Computed properties of SrHfAu2 (P4/mmm)

SrHfAu2 was derived from SrHfPd2 (P4/mmm) by replacing Pd by Au.

We optimised the atoms and lattice with plane-wave r2SCAN in our DFT code, keeping the symmetry. For comparison we relaxed it with the hybrid HSE06 (our DFT code) and PBEsol (GPAW).

Computing times, on virtual CPUs of a shared AMD EPYC server
Method | k-points | One run
r2SCAN (our DFT code) | 11×11×5 | 28 s on 1 CPU
r2SCAN (VASP) | 11×11×5 | not given
PBEsol (GPAW) | 11×11×5 | not given
OFR2 (VASP) | 11×11×5 | not given
r2SCAN+rVV10 (VASP) | 11×11×5 | not given
HISS (our DFT code) | 9×9×4 | 32 s on 4 CPUs
HSE06 (our DFT code) | 9×9×4 | 34 s on 4 CPUs
RPA@r2SCAN (VASP) | n/a | not given
One run is the wall time to compute the 4-atom cell from scratch, at fixed geometry with those k-points, plus any analysis of its bands, orbitals and charges, which differs between methods. The RPA's time for a cell covers about twenty starts of its program, on the primitive cell and several k-meshes, which count as one run.

The Fermi velocity is from interpolated bands, which at times puts it 10 to 20% too low. HSE06 tends to make a metal's bands too wide and its moments too large, so a GGA is often nearer to measurement. The density of states is a broadened average over interpolated bands, and can be 20% or more from the value at the Fermi level itself.

data_SrHfAu2
_symmetry_space_group_name_H-M 'P4/mmm'
_symmetry_Int_Tables_number 123
_cell_length_a 3.5
_cell_length_b 3.5
_cell_length_c 7.533
_cell_angle_alpha 90
_cell_angle_beta 90
_cell_angle_gamma 90
loop_
_atom_site_label
_atom_site_fract_x
_atom_site_fract_y
_atom_site_fract_z
Sr1 0 0 0
Au1 0.5 0.5 0.3047
Hf1 0 0 0.5

Formation energy (eV/atom): r2SCAN gives −0.568, HSE06 gives −0.503, PBEsol gives −0.547
Volume per atom (Å³): r2SCAN gives 23.07, HSE06 gives 23.37, PBEsol gives 22.58
Bulk modulus (GPa): HSE06 gives 80
Density of states at E_F (states/eV per atom): r2SCAN gives 0.66, HSE06 gives 0.55, PBEsol gives 0.77
Highest phonon at Γ (cm⁻¹): r2SCAN gives 137, HSE06 gives 133, PBEsol gives 138
Mean Fermi velocity (10⁵ m/s): r2SCAN gives 4.2, HSE06 gives 5.3, PBEsol gives 3.7

It has no band gap in r2SCAN. It has none in HISS or HSE06 either. With 15×15×7 k-points in place of 11×11×5, r2SCAN gives a mean Fermi velocity of 4.6 × 10⁵ m/s.

At 0 K, r2SCAN finds no imaginary vibration at the zone centre, though the machine-learned potential SevenNet-l3i5 finds it unstable, with imaginary vibration in a supercell of 16 atoms (down to 26i cm⁻¹). The RPA's numerical error is about 5 meV per atom in a crystal with a clear gap and 15 in one without, or at times three times that, so it doesn't resolve smaller differences. In RPA@r2SCAN (VASP), at the r2SCAN geometry, this crystal's formation energy from the elements is −0.473 eV/atom.